Relaxed structures: In3GaAs4

Films of In3GaAs4 with (11-20) faces were cut to different thicknesses. Each has the bulk's composition, and bare surfaces. The in-plane lattice was held at the bulk's, and all atoms relaxed.

In3GaAs4 (P3m1), relaxed in r2SCAN+D4:
{"group": "P3m1", "cell": {"a": 4.216, "c": 13.913}, "sites": [["As", "1b", "1/3", "2/3", 0.1774], ["As", "1b", "1/3", "2/3", 0.6897], ["As", "1c", "2/3", "1/3", 0.4335], ["As", "1c", "2/3", "1/3", 0.9473], ["Ga", "1b", "1/3", "2/3", 0.0008], ["In", "1b", "1/3", "2/3", 0.5007], ["In", "1c", "2/3", "1/3", 0.2445], ["In", "1c", "2/3", "1/3", 0.7571]]}

The (11-20) surface of In3GaAs4 (P3m1), 4.2 Å film, relaxed in r2SCAN:
16
Lattice="13.9751 0 0 0 7.3301 0 0 0 15.1098" pbc="T T F"
As 4.489 1.12 6.184
As 11.597 1.157 6.219
As 8.034 6.125 6.196
As 0.857 6.244 6.475
In 6.882 0.904 7.198
Ga 13.782 0.965 7.212
In 10.425 6.383 7.199
In 3.314 6.422 7.312
In 3.314 2.757 7.798
In 10.425 2.718 7.911
In 6.882 4.569 7.912
Ga 13.782 4.63 7.898
As 0.857 2.579 8.635
As 8.034 2.46 8.914
As 4.489 4.785 8.926
As 11.597 4.822 8.891

The (11-20) surface of In3GaAs4 (P3m1), 4.2 Å film, relaxed in PBEsol:
16
Lattice="13.9113 0 0 0 7.308 0 0 0 15.1098" pbc="T T F"
As 4.47 1.099 6.176
As 11.542 1.14 6.204
As 8 6.127 6.186
As 0.856 6.233 6.447
In 6.848 0.912 7.219
Ga 13.721 0.969 7.223
In 10.375 6.36 7.222
In 3.297 6.391 7.324
In 3.297 2.737 7.786
In 10.375 2.706 7.888
In 6.848 4.566 7.891
Ga 13.721 4.623 7.886
As 0.856 2.579 8.663
As 8 2.473 8.924
As 4.47 4.753 8.934
As 11.542 4.794 8.906

The (11-20) surface of In3GaAs4 (P3m1), 4.2 Å film, relaxed in r2SCAN+D4:
16
Lattice="13.9088 0 0 0 7.3033 0 0 0 15.1098" pbc="T T F"
As 4.466 1.129 6.172
As 11.539 1.166 6.206
As 7.994 6.087 6.183
As 0.85 6.211 6.46
In 6.853 0.895 7.19
Ga 13.718 0.96 7.204
In 10.378 6.362 7.191
In 3.301 6.403 7.304
In 3.301 2.751 7.806
In 10.378 2.711 7.919
In 6.853 4.547 7.92
Ga 13.718 4.612 7.906
As 0.85 2.56 8.65
As 7.994 2.435 8.927
As 4.466 4.78 8.938
As 11.539 4.818 8.903

The (11-20) surface of In3GaAs4 (P3m1), 6.3 Å film, relaxed in r2SCAN:
24
Lattice="13.9751 0 0 0 7.3301 0 0 0 17.2197" pbc="T T F"
As 4.348 1.41 6.212
As 7.933 5.902 6.207
As 11.563 1.39 6.251
As 0.73 6.01 6.427
In 6.815 0.837 6.82
In 10.405 6.462 6.812
In 3.256 6.477 6.865
Ga 13.785 0.856 7.01
In 10.723 2.341 8.61
In 3.586 2.355 8.61
As 8.011 2.401 8.61
As 0.852 2.472 8.61
As 4.477 4.887 8.61
As 11.555 4.881 8.61
Ga 0.093 4.974 8.61
In 7.2 4.96 8.61
Ga 13.785 0.856 10.21
In 6.815 0.837 10.4
In 3.256 6.477 10.355
In 10.405 6.462 10.407
As 0.73 6.01 10.793
As 4.348 1.41 11.008
As 11.563 1.39 10.969
As 7.933 5.902 11.013

The (11-20) surface of In3GaAs4 (P3m1), 6.3 Å film, relaxed in PBEsol:
24
Lattice="13.9113 0 0 0 7.308 0 0 0 17.2197" pbc="T T F"
As 4.327 1.409 6.211
As 11.503 1.392 6.246
As 7.894 5.881 6.207
As 0.724 5.986 6.418
In 6.781 0.829 6.845
In 10.354 6.449 6.839
In 3.239 6.463 6.887
Ga 13.72 0.85 7.028
In 3.572 2.326 8.61
In 10.678 2.315 8.61
As 7.979 2.407 8.61
As 0.854 2.475 8.61
As 4.46 4.86 8.61
As 11.51 4.854 8.61
Ga 0.108 4.975 8.61
In 7.17 4.966 8.61
Ga 13.72 0.85 10.192
In 3.239 6.463 10.333
In 6.781 0.829 10.374
In 10.354 6.449 10.381
As 0.724 5.986 10.802
As 4.327 1.409 11.008
As 11.503 1.392 10.974
As 7.894 5.881 11.013

The (11-20) surface of In3GaAs4 (P3m1), 6.3 Å film, relaxed in r2SCAN+D4:
24
Lattice="13.9088 0 0 0 7.3033 0 0 0 17.2197" pbc="T T F"
As 4.323 1.417 6.208
As 11.506 1.398 6.247
As 7.892 5.868 6.203
As 0.722 5.978 6.425
In 6.783 0.832 6.815
In 10.357 6.44 6.808
In 3.241 6.455 6.861
Ga 13.721 0.852 7.008
In 3.573 2.348 8.61
In 10.674 2.333 8.61
As 7.973 2.385 8.61
As 0.85 2.461 8.61
As 4.458 4.875 8.61
In 7.171 4.94 8.61
As 11.499 4.867 8.61
Ga 0.096 4.952 8.61
Ga 13.721 0.852 10.212
In 6.783 0.832 10.405
In 10.357 6.44 10.412
In 3.241 6.455 10.359
As 0.722 5.978 10.795
As 4.323 1.417 11.012
As 11.506 1.398 10.972
As 7.892 5.868 11.017

The (11-20) surface of In3GaAs4 (P3m1), 8.4 Å film, relaxed in r2SCAN:
32
Lattice="13.9751 0 0 0 7.3301 0 0 0 19.3295" pbc="T T F"
As 4.332 1.345 6.158
As 11.563 1.344 6.218
As 7.937 5.959 6.17
As 0.716 6.052 6.521
In 6.768 0.826 6.91
In 10.377 6.478 6.926
In 3.221 6.498 7.021
Ga 13.734 0.865 7.136
In 3.524 2.397 8.452
In 10.644 2.396 8.457
In 7.124 4.918 8.462
As 7.976 2.414 8.609
As 0.83 2.477 8.645
Ga 0.055 4.922 8.607
As 11.536 4.877 8.648
As 4.447 4.874 8.651
As 4.447 1.209 10.678
As 11.536 1.212 10.682
Ga 0.055 1.257 10.722
As 0.83 6.142 10.684
As 7.976 6.079 10.72
In 7.124 1.253 10.867
In 3.524 6.062 10.877
In 10.644 6.061 10.873
Ga 13.734 4.53 12.194
In 3.221 2.833 12.308
In 10.377 2.813 12.404
In 6.768 4.491 12.42
As 0.716 2.387 12.808
As 11.563 5.009 13.111
As 7.937 2.294 13.159
As 4.332 5.01 13.171

The (11-20) surface of In3GaAs4 (P3m1), 8.4 Å film, relaxed in PBEsol:
32
Lattice="13.9113 0 0 0 7.308 0 0 0 19.3295" pbc="T T F"
As 4.311 1.339 6.161
As 11.502 1.344 6.215
As 7.902 5.941 6.175
As 0.709 6.031 6.522
In 6.731 0.814 6.942
In 10.327 6.468 6.962
In 3.202 6.487 7.056
Ga 13.664 0.86 7.159
In 3.513 2.377 8.456
In 10.596 2.378 8.46
In 7.095 4.915 8.468
As 7.939 2.416 8.616
As 0.833 2.478 8.649
Ga 0.065 4.914 8.618
As 4.43 4.849 8.66
As 11.487 4.854 8.658
As 4.43 1.195 10.669
As 11.487 1.2 10.672
Ga 0.065 1.26 10.711
As 0.833 6.132 10.681
As 7.939 6.07 10.713
In 7.095 1.261 10.862
In 3.513 6.031 10.874
In 10.596 6.032 10.87
Ga 13.664 4.514 12.171
In 3.202 2.833 12.274
In 10.327 2.814 12.368
In 6.731 4.468 12.387
As 0.709 2.377 12.807
As 11.502 4.998 13.115
As 7.902 2.287 13.154
As 4.311 4.993 13.169

The (11-20) surface of In3GaAs4 (P3m1), 8.4 Å film, relaxed in r2SCAN+D4:
32
Lattice="13.9088 0 0 0 7.3033 0 0 0 19.3295" pbc="T T F"
As 4.307 1.35 6.154
As 11.507 1.349 6.213
As 7.898 5.927 6.166
As 0.708 6.021 6.52
In 6.735 0.82 6.908
In 10.33 6.456 6.926
In 3.205 6.477 7.021
Ga 13.669 0.862 7.137
In 3.51 2.39 8.451
In 10.595 2.389 8.454
In 7.094 4.897 8.461
As 7.937 2.399 8.614
Ga 0.057 4.901 8.609
As 0.827 2.465 8.65
As 4.427 4.86 8.656
As 11.481 4.864 8.654
Ga 0.057 1.249 10.72
As 4.427 1.209 10.673
As 11.481 1.212 10.676
As 0.827 6.117 10.679
As 7.937 6.051 10.716
In 7.094 1.246 10.869
In 3.51 6.042 10.879
In 10.595 6.04 10.875
Ga 13.669 4.513 12.193
In 3.205 2.825 12.308
In 10.33 2.804 12.404
In 6.735 4.471 12.421
As 0.708 2.37 12.81
As 11.507 5.001 13.116
As 7.898 2.275 13.164
As 4.307 5.002 13.176

The (11-20) surface of In3GaAs4 (P3m1), 10.5 Å film, relaxed in r2SCAN:
40
Lattice="13.9751 0 0 0 7.3301 0 0 0 21.4393" pbc="T T F"
As 4.3 1.376 6.178
As 11.556 1.372 6.243
As 7.917 5.948 6.166
As 0.686 6.046 6.55
In 6.744 0.82 6.865
In 10.362 6.494 6.876
In 3.195 6.51 6.971
Ga 13.713 0.86 7.167
In 3.496 2.388 8.503
As 7.972 2.425 8.54
In 10.641 2.389 8.505
In 7.114 4.923 8.479
As 4.441 4.857 8.556
As 11.531 4.869 8.573
As 0.812 2.481 8.685
Ga 0.041 4.926 8.653
Ga 0.055 1.215 10.72
As 4.396 1.229 10.72
In 7.06 1.235 10.72
As 11.538 1.23 10.72
As 0.817 6.102 10.72
In 3.507 6.062 10.72
As 7.952 6.076 10.72
In 10.607 6.086 10.72
As 0.812 2.481 12.754
Ga 0.041 4.926 12.787
In 3.496 2.388 12.936
As 7.972 2.425 12.9
In 10.641 2.389 12.934
As 4.441 4.857 12.883
As 11.531 4.869 12.867
In 7.114 4.923 12.96
Ga 13.713 0.86 14.273
In 3.195 6.51 14.468
In 6.744 0.82 14.574
In 10.362 6.494 14.563
As 0.686 6.046 14.889
As 11.556 1.372 15.197
As 4.3 1.376 15.262
As 7.917 5.948 15.273

The (11-20) surface of In3GaAs4 (P3m1), 10.5 Å film, relaxed in PBEsol:
40
Lattice="13.9113 0 0 0 7.308 0 0 0 21.4393" pbc="T T F"
As 4.279 1.374 6.187
As 11.494 1.376 6.245
As 7.88 5.927 6.177
As 0.676 6.024 6.553
In 6.708 0.807 6.902
In 10.31 6.486 6.913
In 3.174 6.501 7.006
Ga 13.641 0.854 7.195
In 3.482 2.369 8.511
As 7.937 2.425 8.548
In 10.594 2.372 8.515
In 7.083 4.919 8.489
As 4.422 4.833 8.562
As 11.481 4.847 8.58
As 0.812 2.48 8.693
Ga 0.05 4.917 8.663
Ga 0.066 1.209 10.72
As 4.378 1.22 10.72
In 7.032 1.237 10.72
As 11.491 1.221 10.72
In 3.5 6.038 10.72
As 0.822 6.088 10.72
As 7.917 6.064 10.72
In 10.562 6.063 10.72
As 0.812 2.48 12.746
Ga 0.05 4.917 12.777
In 3.482 2.369 12.928
As 7.937 2.425 12.891
In 10.594 2.372 12.925
As 4.422 4.833 12.877
As 11.481 4.847 12.86
In 7.083 4.919 12.95
Ga 13.641 0.854 14.245
In 3.174 6.501 14.433
In 6.708 0.807 14.537
In 10.31 6.486 14.526
As 0.676 6.024 14.886
As 11.494 1.376 15.194
As 4.279 1.374 15.253
As 7.88 5.927 15.262

The (11-20) surface of In3GaAs4 (P3m1), 10.5 Å film, relaxed in r2SCAN+D4:
40
Lattice="13.9088 0 0 0 7.3033 0 0 0 21.4393" pbc="T T F"
As 4.274 1.381 6.178
As 11.5 1.379 6.243
As 7.878 5.915 6.166
As 0.676 6.015 6.554
In 6.712 0.815 6.866
In 10.315 6.472 6.877
In 3.179 6.488 6.973
Ga 13.648 0.857 7.172
In 3.482 2.381 8.507
As 7.935 2.411 8.545
In 10.593 2.381 8.51
In 7.084 4.903 8.483
As 4.421 4.843 8.561
As 11.476 4.854 8.579
As 0.809 2.47 8.692
Ga 0.043 4.905 8.66
Ga 0.058 1.207 10.72
As 4.374 1.227 10.72
In 7.027 1.229 10.72
As 11.485 1.229 10.72
In 3.492 6.041 10.72
As 0.814 6.078 10.72
As 7.913 6.051 10.72
In 10.557 6.066 10.72
As 0.809 2.47 12.747
Ga 0.043 4.905 12.78
In 3.482 2.381 12.933
As 7.935 2.411 12.894
In 10.593 2.381 12.929
As 4.421 4.843 12.878
As 11.476 4.854 12.861
In 7.084 4.903 12.957
Ga 13.648 0.857 14.268
In 3.179 6.488 14.467
In 6.712 0.815 14.573
In 10.315 6.472 14.562
As 0.676 6.015 14.885
As 11.5 1.379 15.196
As 4.274 1.381 15.262
As 7.878 5.915 15.273
